Relaxed structures: CrFeN2

Superlattices of CrFeN2 and CrFeC2 were built with (0001) interfaces. Each has n planes of N and then n of C, and n was varied. Each stands free: its atoms and lattice relaxed, so the two kinds of layer share one in-plane lattice. The two pure crystals are given unstrained, in the same structure.

CrFeCN (P3m1), 2 + 2 superlattice, spin-polarized, unstable to distortion according to a learned potential, relaxed in PBE (VASP):
{"group": "P3m1", "cell": {"a": 3.347, "c": 8.033}, "sites": [["C", "1a", 0, 0, 0.2822], ["C", "1c", "2/3", "1/3", 0.5274], ["Cr", "1a", 0, 0, 0.04], ["Cr", "1a", 0, 0, 0.5295], ["Fe", "1c", "2/3", "1/3", 0.2852], ["Fe", "1c", "2/3", "1/3", 0.7752], ["N", "1a", 0, 0, 0.7765], ["N", "1c", "2/3", "1/3", 0.028]]}

CrFeCN (P3m1), 4 + 4 superlattice, spin-polarized, unstable to distortion according to a learned potential, relaxed in PBE (VASP):
{"group": "P3m1", "cell": {"a": 3.343, "c": 16.088}, "sites": [["C", "1a", 0, 0, 0.1428], ["C", "1a", 0, 0, 0.3901], ["C", "1c", "2/3", "1/3", 0.2661], ["C", "1c", "2/3", "1/3", 0.512], ["Cr", "1a", 0, 0, 0.0226], ["Cr", "1a", 0, 0, 0.2667], ["Cr", "1a", 0, 0, 0.5133], ["Cr", "1a", 0, 0, 0.7658], ["Fe", "1c", "2/3", "1/3", 0.1441], ["Fe", "1c", "2/3", "1/3", 0.3903], ["Fe", "1c", "2/3", "1/3", 0.6346], ["Fe", "1c", "2/3", "1/3", 0.8921], ["N", "1a", 0, 0, 0.6375], ["N", "1a", 0, 0, 0.889], ["N", "1c", "2/3", "1/3", 0.015], ["N", "1c", "2/3", "1/3", 0.762]]}
